Crystal record: In3GaTe4 (Cmmm)

The starting structure is that of InTe (Fm-3m), with 1/4 of the In replaced by Ga in one ordered arrangement.

How was it computed?
PBEsol: plane-wave DFT, gave the structure
PET-MAD-S 1.6: machine-learned potential, relaxed for itself
r2SCAN: meta-GGA DFT, relaxed for itself

Computing times, on virtual CPUs of a shared Intel Xeon (Granite Rapids) server
Method | k-points | One run
PBEsol | 5×5×8 | 92 s on 1 CPU
r2SCAN | 5×5×8 | 1.8 min on 1 CPU
PET-MAD-S 1.6 | n/a | under 1 s on 1 CPU
One run is the wall time to compute the 8-atom cell from scratch, at fixed geometry with those k-points, plus any analysis of its bands, orbitals and charges, which differs between methods.

The density of states is a broadened average over interpolated bands, and can be 20% or more from the value at the Fermi level itself.

Where are the atoms?
data_In3GaTe4
_symmetry_space_group_name_H-M 'Cmmm'
_symmetry_Int_Tables_number 65
_cell_length_a 8.554
_cell_length_b 12.157
_cell_length_c 4.319
_cell_angle_alpha 90
_cell_angle_beta 90
_cell_angle_gamma 90
loop_
_atom_site_label
_atom_site_fract_x
_atom_site_fract_y
_atom_site_fract_z
Ga1 0 0.5 0.5
In1 0.25 0.25 0
In2 0 0 0.5
Te1 0.2567 0 0
Te2 0 0.253 0.5

What does the calculation predict?
Formation energy (eV/atom): PBEsol gives −0.264, PET-MAD-S 1.6 gives −0.360
Volume per atom (Å³): PBEsol gives 28.07, PET-MAD-S 1.6 gives 29.14, r2SCAN gives 29.15
Bulk modulus (GPa): PBEsol gives 49, PET-MAD-S 1.6 gives 38
Density of states at E_F (states/eV per atom): PBEsol gives 0.43, r2SCAN gives 0.43
Shear modulus (GPa): PBEsol gives 19, PET-MAD-S 1.6 gives 18
Debye temperature from elasticity (K): PBEsol gives 182, PET-MAD-S 1.6 gives 178
Highest phonon at Γ (cm⁻¹): PBEsol gives 129, PET-MAD-S 1.6 gives 129, r2SCAN gives 128

It has no band gap in PBEsol, and the states at the Fermi level are mainly Te p and In s.

What is known of its stability?
At 0 K, PBEsol finds no imaginary vibration at the zone centre.